Relaxed structures: Ag3In

A uniaxial stress strained Ag3In along [111]. Positive strain is tensile. The atoms and the rest of the lattice relaxed, so that the only stress is the imposed one.

Ag3In (Pm-3m), relaxed in AM05 (VASP):
{"group": "Pm-3m", "cell": {"a": 4.14}, "sites": [["Ag", "3c", 0, 0.5, 0.5], ["In", "1a", 0, 0, 0]]}

Ag3In (Pm-3m), -1% uniaxial strain along [111], relaxed in r2SCAN (our DFT code) (doubtful: the k-mesh, or the interpolation on it, may be too coarse):
{"group": "R-3m", "cell": {"a": 5.95, "c": 7.182}, "sites": [["Ag", "9e", 0, 0.5, 0], ["In", "3a", 0, 0, 0]]}

Ag3In (Pm-3m), -1% uniaxial strain along [111], relaxed in PBEsol (our DFT code) (doubtful: the k-mesh, or the interpolation on it, may be too coarse):
{"group": "R-3m", "cell": {"a": 5.88, "c": 7.099}, "sites": [["Ag", "9e", 0, 0.5, 0], ["In", "3a", 0, 0, 0]]}

Ag3In (Pm-3m), -1% uniaxial strain along [111], relaxed in AM05 (VASP) (doubtful: the k-mesh, or the interpolation on it, may be too coarse):
{"group": "R-3m", "cell": {"a": 5.879, "c": 7.1}, "sites": [["Ag", "9e", 0, 0.5, 0], ["In", "3a", 0, 0, 0]]}

Ag3In (Pm-3m), -1% uniaxial strain along [111], relaxed in BEEF-vdW (VASP) (doubtful: the k-mesh, or the interpolation on it, may be too coarse):
{"group": "R-3m", "cell": {"a": 6.1, "c": 7.364}, "sites": [["Ag", "9e", 0, 0.5, 0], ["In", "3a", 0, 0, 0]]}

Ag3In (Pm-3m), -1% uniaxial strain along [111], relaxed in LAK (VASP) (doubtful: the k-mesh, or the interpolation on it, may be too coarse):
{"group": "R-3m", "cell": {"a": 6.171, "c": 7.45}, "sites": [["Ag", "9e", 0, 0.5, 0], ["In", "3a", 0, 0, 0]]}

Ag3In (Pm-3m), -1% uniaxial strain along [111], relaxed in HSE06 (our DFT code) (doubtful: the k-mesh, or the interpolation on it, may be too coarse):
{"group": "R-3m", "cell": {"a": 5.969, "c": 7.219}, "sites": [["Ag", "9e", 0, 0.5, 0], ["In", "3a", 0, 0, 0]]}

Ag3In (Pm-3m), -1% uniaxial strain along [111], relaxed in HISS (our DFT code) (doubtful: the k-mesh, or the interpolation on it, may be too coarse):
{"group": "R-3m", "cell": {"a": 5.959, "c": 7.208}, "sites": [["Ag", "9e", 0, 0.5, 0], ["In", "3a", 0, 0, 0]]}

Ag3In (Pm-3m), -1% uniaxial strain along [111], relaxed in WC (SIESTA) (doubtful: the k-mesh, or the interpolation on it, may be too coarse):
{"group": "R-3m", "cell": {"a": 5.914, "c": 7.142}, "sites": [["Ag", "9e", 0, 0.5, 0], ["In", "3a", 0, 0, 0]]}

Ag3In (Pm-3m), -0.5% uniaxial strain along [111], relaxed in r2SCAN (our DFT code) (doubtful: the k-mesh, or the interpolation on it, may be too coarse):
{"group": "R-3m", "cell": {"a": 5.937, "c": 7.218}, "sites": [["Ag", "9e", 0, 0.5, 0], ["In", "3a", 0, 0, 0]]}

Ag3In (Pm-3m), -0.5% uniaxial strain along [111], relaxed in PBEsol (our DFT code) (doubtful: the k-mesh, or the interpolation on it, may be too coarse):
{"group": "R-3m", "cell": {"a": 5.868, "c": 7.135}, "sites": [["Ag", "9e", 0, 0.5, 0], ["In", "3a", 0, 0, 0]]}

Ag3In (Pm-3m), -0.5% uniaxial strain along [111], relaxed in AM05 (VASP) (doubtful: the k-mesh, or the interpolation on it, may be too coarse):
{"group": "R-3m", "cell": {"a": 5.867, "c": 7.135}, "sites": [["Ag", "9e", 0, 0.5, 0], ["In", "3a", 0, 0, 0]]}

Ag3In (Pm-3m), -0.5% uniaxial strain along [111], relaxed in BEEF-vdW (VASP) (doubtful: the k-mesh, or the interpolation on it, may be too coarse):
{"group": "R-3m", "cell": {"a": 6.087, "c": 7.401}, "sites": [["Ag", "9e", 0, 0.5, 0], ["In", "3a", 0, 0, 0]]}

Ag3In (Pm-3m), -0.5% uniaxial strain along [111], relaxed in LAK (VASP) (doubtful: the k-mesh, or the interpolation on it, may be too coarse):
{"group": "R-3m", "cell": {"a": 6.158, "c": 7.488}, "sites": [["Ag", "9e", 0, 0.5, 0], ["In", "3a", 0, 0, 0]]}

Ag3In (Pm-3m), -0.5% uniaxial strain along [111], relaxed in HSE06 (our DFT code) (doubtful: the k-mesh, or the interpolation on it, may be too coarse):
{"group": "R-3m", "cell": {"a": 5.962, "c": 7.256}, "sites": [["Ag", "9e", 0, 0.5, 0], ["In", "3a", 0, 0, 0]]}

Ag3In (Pm-3m), -0.5% uniaxial strain along [111], relaxed in HISS (our DFT code) (doubtful: the k-mesh, or the interpolation on it, may be too coarse):
{"group": "R-3m", "cell": {"a": 5.952, "c": 7.244}, "sites": [["Ag", "9e", 0, 0.5, 0], ["In", "3a", 0, 0, 0]]}

Ag3In (Pm-3m), -0.5% uniaxial strain along [111], relaxed in WC (SIESTA) (doubtful: the k-mesh, or the interpolation on it, may be too coarse):
{"group": "R-3m", "cell": {"a": 5.903, "c": 7.178}, "sites": [["Ag", "9e", 0, 0.5, 0], ["In", "3a", 0, 0, 0]]}

Ag3In (Pm-3m), +0.5% uniaxial strain along [111], relaxed in r2SCAN (our DFT code) (doubtful: the k-mesh, or the interpolation on it, may be too coarse):
{"group": "R-3m", "cell": {"a": 5.91, "c": 7.29}, "sites": [["Ag", "9e", 0, 0.5, 0], ["In", "3a", 0, 0, 0]]}

Ag3In (Pm-3m), +0.5% uniaxial strain along [111], relaxed in PBEsol (our DFT code) (doubtful: the k-mesh, or the interpolation on it, may be too coarse):
{"group": "R-3m", "cell": {"a": 5.842, "c": 7.206}, "sites": [["Ag", "9e", 0, 0.5, 0], ["In", "3a", 0, 0, 0]]}

Ag3In (Pm-3m), +0.5% uniaxial strain along [111], relaxed in AM05 (VASP) (doubtful: the k-mesh, or the interpolation on it, may be too coarse):
{"group": "R-3m", "cell": {"a": 5.844, "c": 7.207}, "sites": [["Ag", "9e", 0, 0.5, 0], ["In", "3a", 0, 0, 0]]}

Ag3In (Pm-3m), +0.5% uniaxial strain along [111], relaxed in BEEF-vdW (VASP) (doubtful: the k-mesh, or the interpolation on it, may be too coarse):
{"group": "R-3m", "cell": {"a": 6.06, "c": 7.475}, "sites": [["Ag", "9e", 0, 0.5, 0], ["In", "3a", 0, 0, 0]]}

Ag3In (Pm-3m), +0.5% uniaxial strain along [111], relaxed in LAK (VASP) (doubtful: the k-mesh, or the interpolation on it, may be too coarse):
{"group": "R-3m", "cell": {"a": 6.131, "c": 7.563}, "sites": [["Ag", "9e", 0, 0.5, 0], ["In", "3a", 0, 0, 0]]}

Ag3In (Pm-3m), +0.5% uniaxial strain along [111], relaxed in HSE06 (our DFT code) (doubtful: the k-mesh, or the interpolation on it, may be too coarse):
{"group": "R-3m", "cell": {"a": 5.948, "c": 7.329}, "sites": [["Ag", "9e", 0, 0.5, 0], ["In", "3a", 0, 0, 0]]}

Ag3In (Pm-3m), +0.5% uniaxial strain along [111], relaxed in HISS (our DFT code) (doubtful: the k-mesh, or the interpolation on it, may be too coarse):
{"group": "R-3m", "cell": {"a": 5.938, "c": 7.317}, "sites": [["Ag", "9e", 0, 0.5, 0], ["In", "3a", 0, 0, 0]]}

Ag3In (Pm-3m), +0.5% uniaxial strain along [111], relaxed in WC (SIESTA) (doubtful: the k-mesh, or the interpolation on it, may be too coarse):
{"group": "R-3m", "cell": {"a": 5.879, "c": 7.251}, "sites": [["Ag", "9e", 0, 0.5, 0], ["In", "3a", 0, 0, 0]]}

Ag3In (Pm-3m), +1% uniaxial strain along [111], relaxed in r2SCAN (our DFT code) (doubtful: the k-mesh, or the interpolation on it, may be too coarse):
{"group": "R-3m", "cell": {"a": 5.898, "c": 7.327}, "sites": [["Ag", "9e", 0, 0.5, 0], ["In", "3a", 0, 0, 0]]}

Ag3In (Pm-3m), +1% uniaxial strain along [111], relaxed in PBEsol (our DFT code) (doubtful: the k-mesh, or the interpolation on it, may be too coarse):
{"group": "R-3m", "cell": {"a": 5.831, "c": 7.242}, "sites": [["Ag", "9e", 0, 0.5, 0], ["In", "3a", 0, 0, 0]]}

Ag3In (Pm-3m), +1% uniaxial strain along [111], relaxed in AM05 (VASP) (doubtful: the k-mesh, or the interpolation on it, may be too coarse):
{"group": "R-3m", "cell": {"a": 5.833, "c": 7.243}, "sites": [["Ag", "9e", 0, 0.5, 0], ["In", "3a", 0, 0, 0]]}

Ag3In (Pm-3m), +1% uniaxial strain along [111], relaxed in BEEF-vdW (VASP) (doubtful: the k-mesh, or the interpolation on it, may be too coarse):
{"group": "R-3m", "cell": {"a": 6.047, "c": 7.512}, "sites": [["Ag", "9e", 0, 0.5, 0], ["In", "3a", 0, 0, 0]]}

Ag3In (Pm-3m), +1% uniaxial strain along [111], relaxed in LAK (VASP) (doubtful: the k-mesh, or the interpolation on it, may be too coarse):
{"group": "R-3m", "cell": {"a": 6.119, "c": 7.601}, "sites": [["Ag", "9e", 0, 0.5, 0], ["In", "3a", 0, 0, 0]]}

Ag3In (Pm-3m), +1% uniaxial strain along [111], relaxed in HSE06 (our DFT code) (doubtful: the k-mesh, or the interpolation on it, may be too coarse):
{"group": "R-3m", "cell": {"a": 5.941, "c": 7.365}, "sites": [["Ag", "9e", 0, 0.5, 0], ["In", "3a", 0, 0, 0]]}

Ag3In (Pm-3m), +1% uniaxial strain along [111], relaxed in HISS (our DFT code) (doubtful: the k-mesh, or the interpolation on it, may be too coarse):
{"group": "R-3m", "cell": {"a": 5.932, "c": 7.354}, "sites": [["Ag", "9e", 0, 0.5, 0], ["In", "3a", 0, 0, 0]]}

Ag3In (Pm-3m), +1% uniaxial strain along [111], relaxed in WC (SIESTA) (doubtful: the k-mesh, or the interpolation on it, may be too coarse):
{"group": "R-3m", "cell": {"a": 5.869, "c": 7.287}, "sites": [["Ag", "9e", 0, 0.5, 0], ["In", "3a", 0, 0, 0]]}

Ag3In (Pm-3m), +1% uniaxial strain along [111], other dimensions held, relaxed in r2SCAN (our DFT code):
{"group": "R-3m", "cell": {"a": 5.923, "c": 7.327}, "sites": [["Ag", "9e", 0, 0.5, 0], ["In", "3a", 0, 0, 0]]}

Ag3In (Pm-3m), +1% uniaxial strain along [111], other dimensions held, relaxed in PBEsol (our DFT code):
{"group": "R-3m", "cell": {"a": 5.855, "c": 7.242}, "sites": [["Ag", "9e", 0, 0.5, 0], ["In", "3a", 0, 0, 0]]}

Ag3In (Pm-3m), +1% uniaxial strain along [111], other dimensions held, relaxed in AM05 (VASP):
{"group": "R-3m", "cell": {"a": 5.855, "c": 7.243}, "sites": [["Ag", "9e", 0, 0.5, 0], ["In", "3a", 0, 0, 0]]}

Ag3In (Pm-3m), +1% uniaxial strain along [111], other dimensions held, relaxed in BEEF-vdW (VASP):
{"group": "R-3m", "cell": {"a": 6.073, "c": 7.512}, "sites": [["Ag", "9e", 0, 0.5, 0], ["In", "3a", 0, 0, 0]]}

Ag3In (Pm-3m), +1% uniaxial strain along [111], other dimensions held, relaxed in LAK (VASP):
{"group": "R-3m", "cell": {"a": 6.145, "c": 7.601}, "sites": [["Ag", "9e", 0, 0.5, 0], ["In", "3a", 0, 0, 0]]}

Ag3In (Pm-3m), +1% uniaxial strain along [111], other dimensions held, relaxed in HSE06 (our DFT code):
{"group": "R-3m", "cell": {"a": 5.954, "c": 7.365}, "sites": [["Ag", "9e", 0, 0.5, 0], ["In", "3a", 0, 0, 0]]}

Ag3In (Pm-3m), +1% uniaxial strain along [111], other dimensions held, relaxed in HISS (our DFT code):
{"group": "R-3m", "cell": {"a": 5.945, "c": 7.354}, "sites": [["Ag", "9e", 0, 0.5, 0], ["In", "3a", 0, 0, 0]]}

Ag3In (Pm-3m), +1% uniaxial strain along [111], other dimensions held, relaxed in WC (SIESTA):
{"group": "R-3m", "cell": {"a": 5.891, "c": 7.287}, "sites": [["Ag", "9e", 0, 0.5, 0], ["In", "3a", 0, 0, 0]]}
